Relaxed structures: MgZn2O3

One point defect at a time was put into MgZn2O3: O vacancy (site 4 of 6); Zn vacancy (site 4 of 4). The perfect cell has 36 atoms. Its lattice was held, and the atoms relaxed.

A neutral O vacancy (site 4 of 6) in MgZn2O3 (P3m1), 36-atom cell, relaxed in PBEsol (VASP):
{"group": "P31m", "cell": {"a": 5.637, "c": 15.52}, "sites": [["Mg", "1a", 0, 0, 0.335], ["Mg", "2b", "1/3", "2/3", 0.342], ["Mg", "3c", 0, 0.6641, 0.1705], ["O", "1a", 0, 0, 0.2078], ["O", "1a", 0, 0, 0.8732], ["O", "2b", "1/3", "2/3", 0.2125], ["O", "2b", "1/3", "2/3", 0.5357], ["O", "2b", "1/3", "2/3", 0.8693], ["O", "3c", 0, 0.6645, 0.0415], ["O", "3c", 0, 0.6724, 0.377], ["O", "3c", 0, 0.6757, 0.7006], ["Zn", "1a", 0, 0, 0.0016], ["Zn", "1a", 0, 0, 0.646], ["Zn", "2b", "1/3", "2/3", 0.6645], ["Zn", "2b", "1/3", "2/3", 0.9983], ["Zn", "3c", 0, 0.671, 0.8296], ["Zn", "3c", 0, 0.6979, 0.5048]]}

A neutral Zn vacancy (site 4 of 4) in MgZn2O3 (P3m1), 36-atom cell, spin-polarized, relaxed in PBEsol (VASP):
{"group": "P31m", "cell": {"a": 5.637, "c": 15.52}, "sites": [["Mg", "1a", 0, 0, 0.3406], ["Mg", "2b", "1/3", "2/3", 0.3336], ["Mg", "3c", 0, 0.6691, 0.1704], ["O", "1a", 0, 0, 0.2107], ["O", "1a", 0, 0, 0.5189], ["O", "1a", 0, 0, 0.8726], ["O", "2b", "1/3", "2/3", 0.2062], ["O", "2b", "1/3", "2/3", 0.5377], ["O", "2b", "1/3", "2/3", 0.8756], ["O", "3c", 0, 0.624, 0.7095], ["O", "3c", 0, 0.6607, 0.3698], ["O", "3c", 0, 0.6685, 0.0419], ["Zn", "1a", 0, 0, 0.0006], ["Zn", "2b", "1/3", "2/3", 0.0027], ["Zn", "2b", "1/3", "2/3", 0.6649], ["Zn", "3c", 0, 0.6666, 0.4985], ["Zn", "3c", 0, 0.6667, 0.8323]]}
